Computed properties of Ge11C5 (P3m1)

This crystal was built from Ge11Si5 (P3m1; itself made from Ge by substitution) by replacing Si by C.

Our DFT code relaxed the cell in r2SCAN, with our DFT code's soft PAW datasets, plane waves to 500 eV, Gaussian smearing of 0.1 eV. A copy was also relaxed with PBEsol (our DFT code).

Computing times, on virtual CPUs of a shared AMD EPYC server
Method | k-points | One run
r2SCAN (our DFT code) | 10×10×1 | 92 s on 1 CPU
r2SCAN (VASP) | 10×10×1 | not given
PBEsol (our DFT code) | 10×10×1 | 52 s on 1 CPU
r2SCAN (our DFT code, second run) | 10×10×1 | 69 s on 1 CPU
HISS (our DFT code) | 6×6×1 | 2 min on 2 CPUs
HSE06 (our DFT code) | 10×10×1 | 3.2 min on 6 CPUs
One run is the wall time to compute the 16-atom cell from scratch, at fixed geometry with those k-points, plus any analysis of its bands, orbitals and charges, which differs between methods.

An atom moved by 0.9 Å as the cell relaxed, so its bonds may not be those that it was built with. A machine-learned potential finds that this structure, once disturbed, distorts and gains at least 561 meV per atom. The formation energy's elemental references include diamond-cubic C. The density of states is a broadened average over interpolated bands, and can be 20% or more from the value at the Fermi level itself.

data_Ge11C5
_symmetry_space_group_name_H-M 'P3m1'
_symmetry_Int_Tables_number 156
_cell_length_a 3.683
_cell_length_b 3.683
_cell_length_c 23.614
_cell_angle_alpha 90
_cell_angle_beta 90
_cell_angle_gamma 120
loop_
_atom_site_label
_atom_site_fract_x
_atom_site_fract_y
_atom_site_fract_z
C1 0 0 0.2198
C2 0 0 0.2789
C3 0.3333 0.6667 0.1991
C4 0.6667 0.3333 0.2995
C5 0 0 0.7985
Ge1 0 0 0.4262
Ge2 0 0 0.072
Ge3 0.6667 0.3333 0.3828
Ge4 0.3333 0.6667 0.1158
Ge5 0 0 0.7144
Ge6 0 0 0.9699
Ge7 0 0 0.5282
Ge8 0.3333 0.6667 0.6726
Ge9 0.6667 0.3333 0.824
Ge10 0.6667 0.3333 0.9282
Ge11 0.3333 0.6667 0.5701

Property | r2SCAN | PBEsol
Formation energy (eV/atom) | 1.046 | 1.042
Volume per atom (Å³) | 17.34 | 17.09
Density of states within 0.4 eV of E_F (states/eV per atom) | 0.14 | 0.19
Highest phonon at Γ (cm⁻¹) | n/a | 1220

It has no band gap in r2SCAN, and the states at the Fermi level are mainly Ge p and C p. It has none in HSE06 either.

At 0 K, PBEsol finds it unstable, with imaginary vibration at the zone centre (down to 383i cm⁻¹). In r2SCAN it is unstable against its elements.